Ir4SnPb3 (Imm2)

Ir4SnPb3 was modelled from IrSn (P63/mmc) by replacing 75% of the Sn by Pb in an ordered pattern.

We optimised the atoms and lattice with plane-wave r2SCAN in VASP, keeping the symmetry. For comparison we relaxed it with PBEsol (Quantum ESPRESSO), the machine-learned potential MACE-MPA-0 and BEEF-vdW (VASP).

Computing times, on virtual CPUs of a shared AMD EPYC server
Method | k-points | One run
r2SCAN (VASP) | 10×10×10 | not given
PBEsol (Quantum ESPRESSO) | 10×10×10 | 8.5 min on 16 CPUs
BEEF-vdW (VASP) | 10×10×10 | not given
MACE-MPA-0 | n/a | under 1 s on 1 CPU
One run is the wall time to compute the 8-atom cell from scratch, at fixed geometry with those k-points, plus any analysis of its bands, orbitals and charges, which differs between methods.

BEEF-vdW is a GGA with nonlocal correlation for dispersion forces, fitted with surface chemistry in mind. The density of states is a broadened average over interpolated bands, and can be 20% or more from the value at the Fermi level itself.

Orthorhombic, Imm2 (No. 44), with a = 4.104 Å, b = 11.351 Å, c = 7.105 Å
Pb 2b (1/2, 0, 0.167), 4d (0, 0.2465, 0.334)
Sn 2a (0, 0, 0.666)
Ir 4d (0, 0.3781, 0.008), 4d (0, 0.1234, 0.992)

Formation energy (eV/atom): r2SCAN gives 0.068, PBEsol gives 0.159, MACE-MPA-0 gives 0.143, BEEF-vdW gives 0.168
Volume per atom (Å³): r2SCAN gives 20.69, PBEsol gives 20.22, MACE-MPA-0 gives 21.26, BEEF-vdW gives 21.66
Bulk modulus (GPa): MACE-MPA-0 gives 144
Density of states within 0.4 eV of E_F (states/eV per atom): r2SCAN gives 0.48, PBEsol gives 0.53, BEEF-vdW gives 0.59

It has no band gap in r2SCAN, and the states at the Fermi level are mainly Ir d.

At 0 K, MACE-MPA-0 finds no imaginary vibration in a supercell of 16 atoms. In r2SCAN it is unstable against its elements.